Relaxed structures: Hf2ZrTiN4

A uniaxial stress strained Hf2ZrTiN4 along [11-20]. Positive strain is tensile. The atoms and the rest of the lattice relaxed, so that the only stress is the imposed one.

Hf2ZrTiN4 (R3m), +0.5% uniaxial strain along [11-20], relaxed in PBEsol (Quantum ESPRESSO):
{"group": "Cm", "cell": {"a": 5.445, "b": 3.162, "c": 10.385, "beta": 99.99}, "sites": [["Hf", "2a", 0.2471, 0.5, 0.2416], ["Hf", "2a", 0.4997, 0, 0.4994], ["N", "2a", 0.1234, 0, 0.3704], ["N", "2a", 0.1296, 0.5, 0.888], ["N", "2a", 0.3724, 0, 0.118], ["N", "2a", 0.3747, 0.5, 0.6242], ["Ti", "2a", 0.5, 0.5, 0.9997], ["Zr", "2a", 0.253, 0, 0.7586]]}

Hf2ZrTiN4 (R3m), +1% uniaxial strain along [11-20], relaxed in PBEsol (Quantum ESPRESSO):
{"group": "Cm", "cell": {"a": 5.44, "b": 3.178, "c": 10.365, "beta": 99.93}, "sites": [["Hf", "2a", 0.2469, 0.5, 0.2416], ["Hf", "2a", 0.4997, 0, 0.4994], ["N", "2a", 0.1233, 0, 0.3704], ["N", "2a", 0.1299, 0.5, 0.8879], ["N", "2a", 0.3722, 0, 0.1181], ["N", "2a", 0.3748, 0.5, 0.6242], ["Ti", "2a", 0, 0, 0.9997], ["Zr", "2a", 0.2532, 0, 0.7587]]}

Hf2ZrTiN4 (R3m), +1.5% uniaxial strain along [11-20], relaxed in PBEsol (Quantum ESPRESSO):
{"group": "Cm", "cell": {"a": 5.435, "b": 3.194, "c": 10.345, "beta": 99.87}, "sites": [["Hf", "2a", 0.2468, 0.5, 0.2415], ["Hf", "2a", 0.4996, 0, 0.4995], ["N", "2a", 0.1233, 0, 0.3704], ["N", "2a", 0.1302, 0.5, 0.8878], ["N", "2a", 0.3719, 0, 0.1182], ["N", "2a", 0.3748, 0.5, 0.6242], ["Ti", "2a", 0.0001, 0, 0.9996], ["Zr", "2a", 0.2533, 0, 0.7587]]}

Hf2ZrTiN4 (R3m), +1.5% uniaxial strain along [11-20], other dimensions held, relaxed in PBEsol (Quantum ESPRESSO):
{"group": "Cm", "cell": {"a": 5.45, "b": 3.194, "c": 10.405, "beta": 100.06}, "sites": [["Hf", "2a", 0.2468, 0.5, 0.2416], ["Hf", "2a", 0.4997, 0, 0.4995], ["N", "2a", 0.1232, 0, 0.3705], ["N", "2a", 0.1302, 0.5, 0.8877], ["N", "2a", 0.3719, 0, 0.1185], ["N", "2a", 0.3749, 0.5, 0.624], ["Ti", "2a", 0.0001, 0, 0.9996], ["Zr", "2a", 0.2533, 0, 0.7587]]}
